Relaxed structures: SrCa2Mg9

In SrCa2Mg9, one Ca atom in 8 was replaced by Sc, Y or Eu. All runs used one cell of 48 atoms, in which the atoms and the lattice relaxed.

SrCa2Mg9 (R-3m), relaxed in PBEsol:
{"group": "R-3m", "cell": {"a": 6.213, "c": 29.579}, "sites": [["Ca", "6c", 0, 0, 0.1437], ["Mg", "3b", 0, 0, 0.5], ["Mg", "6c", 0, 0, 0.3337], ["Mg", "18h", 0.0036, 0.5018, 0.9159], ["Sr", "3a", 0, 0, 0]]}

SrCa2Mg9 (R-3m), relaxed in HSE06:
{"group": "R-3m", "cell": {"a": 6.285, "c": 29.826}, "sites": [["Ca", "6c", 0, 0, 0.1435], ["Mg", "3b", 0, 0, 0.5], ["Mg", "6c", 0, 0, 0.3335], ["Mg", "18h", 0.0031, 0.5015, 0.9161], ["Sr", "3a", 0, 0, 0]]}

Sc substituting for Ca in SrCa2Mg9 (R-3m), 1 in 8, relaxed in PBEsol:
{"group": "R3m", "cell": {"a": 12.367, "c": 29.49}, "sites": [["Ca", "3a", 0, 0, 0.1438], ["Ca", "9b", 0.1667, 0.3335, 0.1899], ["Ca", "9b", 0.169, 0.338, 0.4778], ["Mg", "3a", 0, 0, 0.3333], ["Mg", "3a", 0, 0, 0.5004], ["Mg", "3a", 0, 0, 0.6669], ["Mg", "9b", 0.0001, 0.5, 0.6661], ["Mg", "9b", 0.0014, 0.5007, 0.3341], ["Mg", "9b", 0.0053, 0.5027, 0.5], ["Mg", "9b", 0.0814, 0.1627, 0.7527], ["Mg", "9b", 0.0846, 0.1692, 0.5829], ["Mg", "9b", 0.1663, 0.0832, 0.2487], ["Mg", "9b", 0.1685, 0.0843, 0.4177], ["Mg", "18c", 0.0017, 0.2504, 0.0842], ["Mg", "18c", 0.0913, 0.4225, 0.5816], ["Sc", "3a", 0, 0, 0.854], ["Sr", "3a", 0, 0, 0.9975], ["Sr", "9b", 0.0004, 0.5002, 0.9997]]}

Sc substituting for Ca in SrCa2Mg9 (R-3m), 1 in 8, relaxed in HSE06:
{"group": "R3m", "cell": {"a": 12.509, "c": 29.713}, "sites": [["Ca", "3a", 0, 0, 0.1434], ["Ca", "9b", 0.1667, 0.3334, 0.1901], ["Ca", "9b", 0.1691, 0.3382, 0.4777], ["Mg", "3a", 0, 0, 0.333], ["Mg", "3a", 0, 0, 0.5004], ["Mg", "3a", 0, 0, 0.6672], ["Mg", "9b", 0.0001, 0.5, 0.6662], ["Mg", "9b", 0.0016, 0.5008, 0.334], ["Mg", "9b", 0.0058, 0.5029, 0.4999], ["Mg", "9b", 0.0814, 0.1628, 0.7528], ["Mg", "9b", 0.0843, 0.1687, 0.5833], ["Mg", "9b", 0.1668, 0.0834, 0.2488], ["Mg", "9b", 0.1683, 0.0841, 0.4174], ["Mg", "18c", 0.0016, 0.2501, 0.0839], ["Mg", "18c", 0.0921, 0.4232, 0.5818], ["Sc", "3a", 0, 0, 0.8545], ["Sr", "3a", 0, 0, 0.9972], ["Sr", "9b", 0.0004, 0.5002, 0.9998]]}

Y substituting for Ca in SrCa2Mg9 (R-3m), 1 in 8, relaxed in PBEsol:
{"group": "R3m", "cell": {"a": 12.395, "c": 29.54}, "sites": [["Ca", "3a", 0, 0, 0.1439], ["Ca", "9b", 0.0002, 0.5001, 0.8565], ["Ca", "9b", 0.1679, 0.3359, 0.4774], ["Mg", "3a", 0, 0, 0.3335], ["Mg", "3a", 0, 0, 0.5003], ["Mg", "3a", 0, 0, 0.6667], ["Mg", "9b", 0.0019, 0.5009, 0.334], ["Mg", "9b", 0.0039, 0.502, 0.5], ["Mg", "9b", 0.0818, 0.1635, 0.7522], ["Mg", "9b", 0.0844, 0.1687, 0.5828], ["Mg", "9b", 0.1659, 0.0829, 0.2489], ["Mg", "9b", 0.1669, 0.3337, 0.9995], ["Mg", "9b", 0.1687, 0.0843, 0.4177], ["Mg", "18c", 0.0017, 0.2501, 0.0841], ["Mg", "18c", 0.0892, 0.4203, 0.5821], ["Sr", "3a", 0, 0, 0.9979], ["Sr", "9b", 0.0004, 0.5002, 0.9997], ["Y", "3a", 0, 0, 0.8546]]}

Y substituting for Ca in SrCa2Mg9 (R-3m), 1 in 8, relaxed in HSE06:
{"group": "R3m", "cell": {"a": 12.541, "c": 29.771}, "sites": [["Ca", "3a", 0, 0, 0.1436], ["Ca", "9b", 0.0003, 0.5002, 0.8568], ["Ca", "9b", 0.1679, 0.3358, 0.4772], ["Mg", "3a", 0, 0, 0.3333], ["Mg", "3a", 0, 0, 0.5004], ["Mg", "3a", 0, 0, 0.6671], ["Mg", "9b", 0.0023, 0.5012, 0.334], ["Mg", "9b", 0.0043, 0.5021, 0.5], ["Mg", "9b", 0.0818, 0.1637, 0.7522], ["Mg", "9b", 0.0841, 0.1682, 0.5832], ["Mg", "9b", 0.1664, 0.0832, 0.249], ["Mg", "9b", 0.1669, 0.3339, 0.9996], ["Mg", "9b", 0.1685, 0.0843, 0.4175], ["Mg", "18c", 0.0017, 0.2498, 0.0837], ["Mg", "18c", 0.0898, 0.4209, 0.5823], ["Sr", "3a", 0, 0, 0.9977], ["Sr", "9b", 0.0005, 0.5003, 0.9995], ["Y", "3a", 0, 0, 0.8548]]}

Eu substituting for Ca in SrCa2Mg9 (R-3m), 1 in 8, spin-polarized, relaxed in PBEsol:
{"group": "R3m", "cell": {"a": 12.43, "c": 29.599}, "sites": [["Ca", "3a", 0, 0, 0.1438], ["Ca", "9b", 0.0003, 0.5001, 0.8563], ["Ca", "9b", 0.167, 0.334, 0.4771], ["Eu", "3a", 0, 0, 0.8555], ["Mg", "3a", 0, 0, 0.3339], ["Mg", "3a", 0, 0, 0.5001], ["Mg", "3a", 0, 0, 0.6663], ["Mg", "9b", 0, 0.5, 0.5], ["Mg", "9b", 0.0007, 0.5004, 0.3337], ["Mg", "9b", 0.0824, 0.1649, 0.7509], ["Mg", "9b", 0.0842, 0.1685, 0.5826], ["Mg", "9b", 0.165, 0.0825, 0.2492], ["Mg", "9b", 0.1668, 0.3336, 0.9996], ["Mg", "9b", 0.1687, 0.0844, 0.4177], ["Mg", "18c", 0.0017, 0.2505, 0.084], ["Mg", "18c", 0.0845, 0.416, 0.5826], ["Sr", "3a", 0, 0, 0.9993], ["Sr", "9b", 0.0001, 0.5, 0.0001]]}

Eu substituting for Ca in SrCa2Mg9 (R-3m), 1 in 8, spin-polarized, relaxed in HSE06:
{"group": "R3m", "cell": {"a": 12.591, "c": 29.872}, "sites": [["Ca", "3a", 0, 0, 0.1437], ["Ca", "9b", 0.0003, 0.5001, 0.8565], ["Ca", "9b", 0.0007, 0.5003, 0.1433], ["Eu", "3a", 0, 0, 0.8563], ["Mg", "3a", 0, 0, 0.3338], ["Mg", "3a", 0, 0, 0.5], ["Mg", "3a", 0, 0, 0.6664], ["Mg", "9b", 0.0005, 0.5003, 0.3335], ["Mg", "9b", 0.0828, 0.1656, 0.7503], ["Mg", "9b", 0.084, 0.168, 0.5828], ["Mg", "9b", 0.165, 0.0825, 0.2495], ["Mg", "9b", 0.1667, 0.3335, 0.9998], ["Mg", "9b", 0.1673, 0.3347, 0.8334], ["Mg", "9b", 0.1685, 0.0843, 0.4173], ["Mg", "18c", 0.0015, 0.2504, 0.0837], ["Mg", "18c", 0.0826, 0.4143, 0.5831], ["Sr", "3a", 0, 0, 0], ["Sr", "9b", 0, 0.5, 0]]}
